Relaxed structures from a DFT study of N on Te's site in Sb2Te3 (R-3m)

They can include metastable forms and reference structures, such as a clean host or a free molecule. Learned potentials proposed many of the starting structures, and made any amorphous part.

A periodic cell (NSb20Te29, charge +1), relaxed in DD-RSH-CAM:
50
Lattice="10.7161 -3.7122 0 -4.2864 2.4748 -10.3073 0 14.8487 0" pbc="T T T"
Te 4.259 2.531 -10.268
Te -2.18 6.204 -10.3
Te 2.083 6.156 -10.294
Te 6.394 6.287 -10.255
Te 6.437 13.584 -10.246
Sb 6.439 1.213 -8.362
Sb 2.076 8.596 -8.447
Sb -2.112 16.111 -8.443
Sb -0.02 4.949 -8.264
Sb -2.177 8.656 -8.318
Sb 0.041 12.312 -8.307
Sb 4.266 12.365 -8.289
Sb 2.11 1.179 -8.231
Sb 4.248 4.961 -8.248
Sb 6.365 8.624 -8.193
Te -2.232 3.739 -6.657
Te 6.407 11.213 -6.68
Te 4.229 0.026 -6.603
Te 2.046 3.738 -6.564
Te 6.371 3.731 -6.621
Te -0.043 7.458 -6.643
Te 4.199 7.451 -6.589
Te 2.075 11.139 -6.619
Te -2.194 11.172 -6.6
Te -0.053 14.87 -6.636
Te -0.57 2.801 -3.783
Te 4.252 2.449 -3.693
Te 8.697 2.568 -3.669
Te 2.107 6.129 -3.678
Te 6.408 6.172 -3.676
Te -0.081 9.875 -3.678
Te 4.213 9.861 -3.679
Te 8.489 9.915 -3.681
Te 2.117 13.594 -3.672
N 8.101 -0.995 -3.329
Sb 7.069 0.589 -2.473
Sb 4.314 4.841 -2.011
Sb 2.057 8.589 -2.048
Sb 6.373 8.639 -1.951
Sb -0.095 12.391 -2.037
Sb 8.592 -2.521 -1.895
Sb 2.37 1.143 -1.908
Sb 8.493 5.008 -1.902
Sb 4.075 12.201 -1.902
Sb 0.059 5.027 -1.833
Te 4.297 0.031 -0.062
Te 2.107 11.15 -0.095
Te 4.229 7.421 -0.006
Te 8.536 7.47 -0.027
Te 6.347 11.164 -0.002

A periodic cell (NSb20Te29, net moment 1 μB), relaxed in DD-RSH-CAM:
50
Lattice="10.7161 -3.7122 0 -4.2864 2.4748 -10.3073 0 14.8487 0" pbc="T T T"
Te 2.053 6.148 -10.268
Te -2.206 6.198 -10.301
Te -0.065 9.896 -10.3
Te 2.052 13.629 -10.299
Te 6.372 6.263 -10.248
Te 6.434 13.571 -10.237
Sb -2.124 16.097 -8.463
Sb 6.415 1.227 -8.359
Sb 2.116 8.581 -8.427
Sb -0.057 4.968 -8.256
Sb 4.247 5.011 -8.268
Sb -2.184 8.666 -8.286
Sb 6.48 8.713 -8.343
Sb 0.039 12.313 -8.306
Sb 4.268 12.362 -8.278
Sb 2.089 1.201 -8.205
Te 6.417 11.216 -6.674
Te 4.213 0.029 -6.592
Te -2.289 3.742 -6.649
Te 2.001 3.732 -6.565
Te 6.346 3.722 -6.612
Te 4.23 7.441 -6.65
Te -0.063 7.455 -6.625
Te 2.081 11.136 -6.612
Te -2.212 11.164 -6.606
Te -0.068 14.864 -6.63
Te -0.563 2.773 -3.798
Te 4.237 2.467 -3.68
Te 8.634 2.521 -3.661
Te 6.393 6.173 -3.664
Te 4.255 9.905 -3.66
Te 8.527 9.868 -3.66
Te 2.159 13.579 -3.663
Te 2.096 6.184 -3.637
Te -0.07 9.866 -3.644
N 8.101 -1.071 -3.374
Sb 6.999 0.468 -2.516
Sb 4.322 12.352 -2.087
Sb 4.278 4.874 -2.008
Sb 2.092 8.643 -1.983
Sb -0.02 12.36 -1.988
Sb 8.569 -2.558 -1.907
Sb 2.367 1.156 -1.896
Sb 8.476 4.981 -1.895
Sb 6.38 8.657 -1.937
Sb 0.006 5.018 -1.85
Te 4.291 0.034 -0.058
Te 8.501 0.036 -0.006
Te 8.526 7.446 -0.005
Te 2.162 11.174 -0.043
